Relaxed structures: TiSnS3Se

One point defect at a time was put into TiSnS3Se: S-on-Se antisite; Sn-on-Se antisite; S interstitial. The perfect cell has 24 atoms. Its lattice was held, and the atoms relaxed.

A neutral S-on-Se antisite in TiSnS3Se (P3m1), 24-atom cell, relaxed in PBE+D3(BJ) (VASP):
{"group": "P3m1", "cell": {"a": 7.111, "c": 11.56}, "sites": [["S", "1a", 0, 0, 0.3653], ["S", "1a", 0, 0, 0.8897], ["S", "1b", "1/3", "2/3", 0.121], ["S", "1b", "1/3", "2/3", 0.628], ["S", "3d", 0.3315, 0.1657, 0.6288], ["S", "3d", 0.3357, 0.1678, 0.1223], ["S", "3d", 0.5007, 0.0014, 0.3662], ["Se", "3d", 0.0014, 0.5007, 0.8731], ["Sn", "1c", "2/3", "1/3", 0.4988], ["Sn", "3d", 0.1666, 0.3333, 0.4967], ["Ti", "1c", "2/3", "1/3", 0.0097], ["Ti", "3d", 0.1645, 0.329, 0.0088]]}

A neutral S interstitial in TiSnS3Se (P3m1), 24-atom cell, spin-polarized, relaxed in PBE+D3(BJ) (VASP):
{"group": "P3m1", "cell": {"a": 7.111, "c": 11.56}, "sites": [["S", "1a", 0, 0, 0.3547], ["S", "1b", "1/3", "2/3", 0.1274], ["S", "1b", "1/3", "2/3", 0.6151], ["S", "1c", "2/3", "1/3", 0.8191], ["S", "3d", 0.3284, 0.1642, 0.618], ["S", "3d", 0.3411, 0.1705, 0.1291], ["S", "3d", 0.5017, 0.0034, 0.3563], ["Se", "1a", 0, 0, 0.8787], ["Se", "3d", 0.0545, 0.5272, 0.8734], ["Sn", "1c", "2/3", "1/3", 0.4898], ["Sn", "3d", 0.1667, 0.3335, 0.4846], ["Ti", "1c", "2/3", "1/3", 0.0163], ["Ti", "3d", 0.1611, 0.3223, 0.0221]]}
